Orthorhombic NbMoTa2S8 from first principles

This crystal was modelled from NbWV2O8 (Pmmm; itself made from VO2 by substitution) by replacing W by Mo, then replacing O by S, then replacing V by Ta.

How was it computed?
The geometry is from PBE (VASP, 500 eV cutoff) under symmetry constraints. Values from the machine-learned potential SevenNet-l3i5 follow a separate relaxation.

Computing times, on virtual CPUs of a shared server
Method | k-points | One run
PBE (VASP) | 11×4×4 | 2.9 min on 12 CPUs
SevenNet-l3i5 | n/a | under 1 s on 1 CPU
One run is the wall time to compute the 12-atom cell from scratch, at fixed geometry with those k-points, plus any analysis of its bands, orbitals and charges, which differs between methods.

A machine-learned potential finds that this structure, once disturbed, distorts and gains at least 9 meV per atom. The density of states is a broadened average over interpolated bands, and can be 20% or more from the value at the Fermi level itself. The formation energy's elemental references include the S8 molecule. The spins were started parallel, and another order may lie lower.

Where are the atoms?
The crystal is orthorhombic (Pmmm). Its primitive cell in extended XYZ format, in Å:
12
Lattice="-3.3268 0 0 0 -8.4881 0 0 0 8.5073" pbc="T T T"
S 0 0 6.009
S 0 0 2.498
S -1.663 -2.474 4.254
S -1.663 -6.014 4.254
S 0 -4.244 1.736
S 0 -4.244 6.771
S -1.663 -6.724 0
S -1.663 -1.764 0
Ta 0 0 0
Ta -1.663 0 4.254
Nb 0 -4.244 4.254
Mo -1.663 -4.244 0

What does the calculation predict?
Property | Method and value
Formation energy (eV/atom) | PBE gives −0.769, SevenNet-l3i5 gives −0.745
Spin moment per atom (μB) | PBE gives 0.06
Volume per atom (Å³) | PBE gives 20.02, SevenNet-l3i5 gives 20.03
Density of states within 0.4 eV of E_F (states/eV per atom) | PBE gives 0.56

It has no band gap in PBE, and the states at the Fermi level are mainly Mo d, S p and Ta d.

What is known of its stability?
At 0 K, SevenNet-l3i5 finds it unstable, with imaginary vibration at the zone centre (down to 29i cm⁻¹).